Relaxed structures: ZrCuSn

Films of ZrCuSn with (010) faces were cut to different thicknesses. Each has the bulk's composition, and bare surfaces. The in-plane lattice was held at the bulk's, and all atoms relaxed.

ZrCuSn (Pnma), relaxed in r2SCAN (VASP):
{"group": "Pnma", "cell": {"a": 6.706, "b": 4.323, "c": 7.722}, "sites": [["Cu", "4c", 0.1936, 0.75, 0.5877], ["Sn", "4c", 0.2181, 0.25, 0.4127], ["Zr", "4c", 0.0004, 0.25, 0.7888]]}

The (010) surface of ZrCuSn (Pnma), 4.3 Å film, relaxed in r2SCAN (VASP):
12
Lattice="7.7211 0 0 0 6.7056 0 0 0 15.1576" pbc="T T F"
Sn 3.49 1.499 6.146
Sn 0.371 4.852 6.146
Cu 0.489 2.037 6.429
Cu 3.372 5.39 6.429
Zr 5.607 3.329 7.1
Zr 5.975 6.682 7.1
Zr 1.746 0.024 8.058
Zr 2.115 3.377 8.058
Cu 4.349 1.316 8.728
Cu 7.232 4.668 8.728
Sn 7.35 1.854 9.012
Sn 4.231 5.207 9.012

The (010) surface of ZrCuSn (Pnma), 4.3 Å film, relaxed in PBEsol (Quantum ESPRESSO):
12
Lattice="7.6469 0 0 0 6.6161 0 0 0 15.1576" pbc="T T F"
Sn 3.417 1.475 6.155
Sn 0.406 4.783 6.155
Cu 0.504 1.969 6.452
Cu 3.32 5.277 6.452
Zr 5.565 3.291 7.053
Zr 5.906 6.599 7.053
Zr 1.741 0.017 8.105
Zr 2.082 3.325 8.105
Cu 4.327 1.339 8.706
Cu 7.143 4.647 8.706
Sn 7.241 1.833 9.002
Sn 4.23 5.141 9.002

The (010) surface of ZrCuSn (Pnma), 6.5 Å film, relaxed in r2SCAN (VASP):
18
Lattice="7.7211 0 0 0 6.7056 0 0 0 17.3152" pbc="T T F"
Sn 3.3 1.505 6.275
Sn 0.561 4.858 6.275
Cu 0.738 2.19 6.508
Cu 3.123 5.543 6.508
Zr 5.684 3.316 6.658
Zr 5.898 6.668 6.658
Cu 4.404 1.253 8.658
Sn 7.089 1.736 8.658
Zr 2.185 3.262 8.658
Cu 7.177 4.606 8.658
Sn 4.493 5.089 8.658
Zr 1.676 6.615 8.658
Zr 5.684 3.316 10.657
Zr 5.898 6.668 10.657
Cu 0.738 2.19 10.807
Cu 3.123 5.543 10.807
Sn 3.3 1.505 11.04
Sn 0.561 4.858 11.04

The (010) surface of ZrCuSn (Pnma), 6.5 Å film, relaxed in PBEsol (Quantum ESPRESSO):
18
Lattice="7.6469 0 0 0 6.6161 0 0 0 17.3152" pbc="T T F"
Sn 3.252 1.481 6.289
Sn 0.572 4.789 6.289
Cu 0.704 2.117 6.511
Cu 3.12 5.425 6.511
Zr 5.624 3.285 6.659
Zr 5.846 6.593 6.659
Cu 4.361 1.271 8.658
Sn 7.01 1.732 8.658
Zr 2.152 3.235 8.658
Cu 7.109 4.579 8.658
Sn 4.46 5.04 8.658
Zr 1.671 6.543 8.658
Zr 5.624 3.285 10.656
Zr 5.846 6.593 10.656
Cu 0.704 2.117 10.804
Cu 3.12 5.425 10.804
Sn 3.252 1.481 11.027
Sn 0.572 4.789 11.027

The (010) surface of ZrCuSn (Pnma), 8.6 Å film, relaxed in r2SCAN (VASP):
24
Lattice="7.7211 0 0 0 6.7056 0 0 0 19.4728" pbc="T T F"
Sn 3.327 1.504 6.24
Sn 0.534 4.857 6.24
Cu 0.666 2.144 6.488
Cu 3.194 5.497 6.488
Zr 5.639 3.344 6.661
Zr 5.943 6.696 6.661
Zr 2.185 3.344 8.471
Zr 1.676 6.696 8.471
Cu 4.48 1.253 8.611
Cu 7.102 4.605 8.611
Sn 7.034 1.821 8.731
Sn 4.548 5.174 8.731
Sn 3.174 1.531 10.741
Sn 0.687 4.884 10.741
Cu 0.619 2.1 10.862
Cu 3.241 5.453 10.862
Zr 6.045 0.009 11.002
Zr 5.536 3.362 11.002
Zr 1.778 0.009 12.811
Zr 2.082 3.362 12.811
Cu 4.527 1.209 12.985
Cu 7.055 4.561 12.985
Sn 7.187 1.848 13.233
Sn 4.394 5.201 13.233

The (010) surface of ZrCuSn (Pnma), 8.6 Å film, relaxed in PBEsol (Quantum ESPRESSO):
24
Lattice="7.6469 0 0 0 6.6161 0 0 0 19.4728" pbc="T T F"
Sn 3.28 1.475 6.253
Sn 0.543 4.783 6.253
Cu 0.64 2.07 6.513
Cu 3.184 5.378 6.513
Zr 5.583 3.305 6.675
Zr 5.887 6.613 6.675
Zr 2.161 3.297 8.48
Zr 1.662 6.605 8.48
Cu 4.438 1.273 8.606
Cu 7.033 4.581 8.606
Sn 6.966 1.811 8.746
Sn 4.504 5.119 8.746
Sn 3.143 1.497 10.727
Sn 0.681 4.805 10.727
Cu 0.614 2.035 10.867
Cu 3.209 5.343 10.867
Zr 5.985 0.012 10.993
Zr 5.486 3.32 10.993
Zr 1.76 0.003 12.798
Zr 2.064 3.311 12.798
Cu 4.463 1.238 12.96
Cu 7.007 4.546 12.96
Sn 7.104 1.833 13.22
Sn 4.367 5.141 13.22
